Relaxed structures: PbGeO4

One point defect at a time was put into PbGeO4: O vacancy (4-fold site); O vacancy (3-fold site). The perfect cell has 24 atoms. Its lattice was held, and the atoms relaxed.

PbGeO4 (Cmmm), relaxed in LDA (CP2K):
{"group": "Cmmm", "cell": {"a": 6.475, "b": 6.622, "c": 3.102}, "sites": [["Ge", "2c", 0, 0.5, 0.5], ["O", "4h", 0.2144, 0, 0.5], ["O", "4i", 0, 0.3228, 0], ["Pb", "2a", 0, 0, 0]]}

A neutral O vacancy (4-fold site) in PbGeO4 (Cmmm), 24-atom cell, relaxed in PBE (VASP):
{"group": "Imm2", "cell": {"a": 6.707, "b": 12.711, "c": 6.851}, "sites": [["Ge", "4d", 0, 0.1395, 0.5051], ["Ge", "4d", 0, 0.3787, 0.4802], ["O", "2a", 0, 0, 0.5875], ["O", "2b", 0, 0.5, 0.3039], ["O", "2b", 0, 0.5, 0.6607], ["O", "4d", 0, 0.2508, 0.3099], ["O", "4d", 0, 0.2539, 0.6656], ["O", "8e", 0.2183, 0.1198, 0.9747], ["O", "8e", 0.2185, 0.3726, 0.9694], ["Pb", "2a", 0, 0, 0.1159], ["Pb", "2b", 0, 0.5, 0.9873], ["Pb", "4d", 0, 0.2436, 0.9855]]}

A neutral O vacancy (4-fold site) in PbGeO4 (Cmmm), 24-atom cell, relaxed in LDA (CP2K):
{"group": "Imm2", "cell": {"a": 6.475, "b": 12.409, "c": 6.622}, "sites": [["Ge", "4d", 0, 0.1369, 0.4923], ["Ge", "4d", 0, 0.3784, 0.521], ["O", "2a", 0, 0, 0.3959], ["O", "2b", 0, 0.5, 0.3389], ["O", "2b", 0, 0.5, 0.6983], ["O", "4d", 0, 0.2509, 0.692], ["O", "4d", 0, 0.2538, 0.3341], ["O", "8e", 0.2149, 0.12, 0.0279], ["O", "8e", 0.2161, 0.3731, 0.0305], ["Pb", "2a", 0, 0, 0.8875], ["Pb", "2b", 0, 0.5, 0.0135], ["Pb", "4d", 0, 0.244, 0.0145]]}

A neutral O vacancy (3-fold site) in PbGeO4 (Cmmm), 24-atom cell, relaxed in PBE (VASP):
{"group": "Imm2", "cell": {"a": 6.851, "b": 12.711, "c": 6.707}, "sites": [["Ge", "2a", 0, 0, 0.492], ["Ge", "2b", 0, 0.5, 0.5279], ["Ge", "4d", 0, 0.248, 0.5048], ["O", "2a", 0, 0, 0.2095], ["O", "2a", 0, 0, 0.7766], ["O", "2b", 0, 0.5, 0.7884], ["O", "4d", 0, 0.2445, 0.2196], ["O", "4d", 0, 0.2602, 0.7867], ["O", "8e", 0.1734, 0.3805, 0.4764], ["O", "8e", 0.1747, 0.125, 0.5033], ["Pb", "4d", 0, 0.1267, 0.9876], ["Pb", "4d", 0, 0.3838, 0.0359]]}

A neutral O vacancy (3-fold site) in PbGeO4 (Cmmm), 24-atom cell, relaxed in LDA (CP2K):
{"group": "Imm2", "cell": {"a": 6.622, "b": 12.409, "c": 6.475}, "sites": [["Ge", "2a", 0, 0, 0.5076], ["Ge", "2b", 0, 0.5, 0.475], ["Ge", "4d", 0, 0.2484, 0.4951], ["O", "2a", 0, 0, 0.2202], ["O", "2a", 0, 0, 0.7932], ["O", "2b", 0, 0.5, 0.2118], ["O", "4d", 0, 0.2456, 0.7833], ["O", "4d", 0, 0.2599, 0.2105], ["O", "8e", 0.1751, 0.3799, 0.5232], ["O", "8e", 0.1763, 0.1249, 0.4976], ["Pb", "4d", 0, 0.1271, 0.0115], ["Pb", "4d", 0, 0.3854, 0.9628]]}
